Relaxed structures: LaScAl2O6

A uniaxial stress strained LaScAl2O6 along [001]. Positive strain is tensile. Indices refer to the conventional cell of the ordered crystal (Imm2). The atoms and the rest of the lattice relaxed, so that the only stress is the imposed one.

LaScAl2O6 (Imm2), +0.5% uniaxial strain along [001], relaxed in r2SCAN (VASP):
{"group": "Imm2", "cell": {"a": 5.296, "b": 7.401, "c": 5.253}, "sites": [["Al", "4d", 0, 0.2519, 0.5001], ["La", "2b", 0, 0.5, 0.9976], ["O", "2a", 0, 0, 0.6186], ["O", "2b", 0, 0.5, 0.4329], ["O", "8e", 0.2319, 0.1993, 0.2297], ["Sc", "2a", 0, 0, 0.0321]]}

LaScAl2O6 (Imm2), +0.5% uniaxial strain along [001], relaxed in PBE (VASP):
{"group": "Imm2", "cell": {"a": 5.343, "b": 7.472, "c": 5.287}, "sites": [["Al", "4d", 0, 0.2521, 0.5], ["La", "2b", 0, 0.5, 0.9963], ["O", "2a", 0, 0, 0.623], ["O", "2b", 0, 0.5, 0.4292], ["O", "8e", 0.2316, 0.1971, 0.2294], ["Sc", "2a", 0, 0, 0.0336]]}

LaScAl2O6 (Imm2), +1% uniaxial strain along [001], relaxed in r2SCAN (VASP):
{"group": "Imm2", "cell": {"a": 5.292, "b": 7.387, "c": 5.279}, "sites": [["Al", "4d", 0, 0.2519, 0.5001], ["La", "2b", 0, 0.5, 0.9983], ["O", "2a", 0, 0, 0.6182], ["O", "2b", 0, 0.5, 0.4321], ["O", "8e", 0.2321, 0.1992, 0.2297], ["Sc", "2a", 0, 0, 0.0323]]}

LaScAl2O6 (Imm2), +1% uniaxial strain along [001], relaxed in PBE (VASP):
{"group": "Imm2", "cell": {"a": 5.338, "b": 7.458, "c": 5.313}, "sites": [["Al", "4d", 0, 0.2521, 0.5001], ["La", "2b", 0, 0.5, 0.997], ["O", "2a", 0, 0, 0.6225], ["O", "2b", 0, 0.5, 0.4285], ["O", "8e", 0.2318, 0.197, 0.2295], ["Sc", "2a", 0, 0, 0.0339]]}

LaScAl2O6 (Imm2), +1.5% uniaxial strain along [001], relaxed in r2SCAN (VASP):
{"group": "Imm2", "cell": {"a": 5.287, "b": 7.374, "c": 5.305}, "sites": [["Al", "4d", 0, 0.2519, 0.5002], ["La", "2b", 0, 0.5, 0.9989], ["O", "2a", 0, 0, 0.6178], ["O", "2b", 0, 0.5, 0.4314], ["O", "8e", 0.2323, 0.1991, 0.2297], ["Sc", "2a", 0, 0, 0.0326]]}

LaScAl2O6 (Imm2), +1.5% uniaxial strain along [001], relaxed in PBE (VASP):
{"group": "Imm2", "cell": {"a": 5.334, "b": 7.444, "c": 5.339}, "sites": [["Al", "4d", 0, 0.2522, 0.5002], ["La", "2b", 0, 0.5, 0.9977], ["O", "2a", 0, 0, 0.622], ["O", "2b", 0, 0.5, 0.4277], ["O", "8e", 0.2319, 0.197, 0.2295], ["Sc", "2a", 0, 0, 0.0342]]}

LaScAl2O6 (Imm2), +1.5% uniaxial strain along [001], other dimensions held, relaxed in r2SCAN (VASP):
{"group": "Imm2", "cell": {"a": 5.3, "b": 7.415, "c": 5.305}, "sites": [["Al", "4d", 0, 0.2521, 0.5001], ["La", "2b", 0, 0.5, 0.9984], ["O", "2a", 0, 0, 0.6184], ["O", "2b", 0, 0.5, 0.4311], ["O", "8e", 0.2322, 0.1988, 0.2297], ["Sc", "2a", 0, 0, 0.0331]]}

LaScAl2O6 (Imm2), +1.5% uniaxial strain along [001], other dimensions held, relaxed in PBE (VASP):
{"group": "Imm2", "cell": {"a": 5.347, "b": 7.487, "c": 5.339}, "sites": [["Al", "4d", 0, 0.2524, 0.5001], ["La", "2b", 0, 0.5, 0.9971], ["O", "2a", 0, 0, 0.6228], ["O", "2b", 0, 0.5, 0.4274], ["O", "8e", 0.2319, 0.1966, 0.2294], ["Sc", "2a", 0, 0, 0.0347]]}
